Relaxed structures: BeHg2Zn2Te5

In BeHg2Zn2Te5, every Zn atom was replaced by Mg or Cd. Each began in the structure of BeHg2Zn2Te5, and the atoms and the lattice relaxed within its symmetry.

BeHg2Cd2Te5 (R3m), held on the lattice of BeHg2Zn2Te5, relaxed in PBE (Quantum ESPRESSO):
{"group": "R3m", "cell": {"a": 4.425, "c": 54.862}, "sites": [["Be", "3a", 0, 0, 0.7999], ["Cd", "3a", 0, 0, 0.1957], ["Cd", "3a", 0, 0, 0.4054], ["Hg", "3a", 0, 0, 0.0025], ["Hg", "3a", 0, 0, 0.5991], ["Te", "3a", 0, 0, 0.0528], ["Te", "3a", 0, 0, 0.246], ["Te", "3a", 0, 0, 0.456], ["Te", "3a", 0, 0, 0.6494], ["Te", "3a", 0, 0, 0.8433]]}
